Relaxed structures: CuIn2O4

In CuIn2O4, every Cu atom was replaced by Mg or Ni. Each began in the structure of CuIn2O4, and the atoms and the lattice relaxed within its symmetry.

CuIn2O4 (Fd-3m), spin-polarized, relaxed in r2SCAN:
{"group": "Fd-3m", "origin": 2, "cell": {"a": 8.923}, "sites": [["Cu", "8b", 0.125, 0.125, 0.625], ["In", "16c", 0, 0, 0], ["O", "32e", 0.0059, 0.0059, 0.2441]]}

CuIn2O4 (Fd-3m), spin-polarized, relaxed in rVV10:
{"group": "Fd-3m", "origin": 2, "cell": {"a": 9.064}, "sites": [["Cu", "8b", 0.125, 0.125, 0.625], ["In", "16c", 0, 0, 0], ["O", "32e", 0.0056, 0.0056, 0.2444]]}

MgIn2O4 (Fd-3m), relaxed in rVV10:
{"group": "Fd-3m", "origin": 2, "cell": {"a": 9.068}, "sites": [["In", "16c", 0, 0, 0], ["Mg", "8b", 0.125, 0.125, 0.625], ["O", "32e", 0.0054, 0.0054, 0.2446]]}

NiIn2O4 (Fd-3m), spin-polarized, relaxed in r2SCAN:
{"group": "Fd-3m", "origin": 2, "cell": {"a": 8.908}, "sites": [["In", "16c", 0, 0, 0], ["Ni", "8b", 0.125, 0.125, 0.625], ["O", "32e", 0.0048, 0.0048, 0.2452]]}

NiIn2O4 (Fd-3m), spin-polarized, relaxed in rVV10:
{"group": "Fd-3m", "origin": 2, "cell": {"a": 9.043}, "sites": [["In", "16c", 0, 0, 0], ["Ni", "8b", 0.125, 0.125, 0.625], ["O", "32e", 0.0041, 0.0041, 0.2459]]}
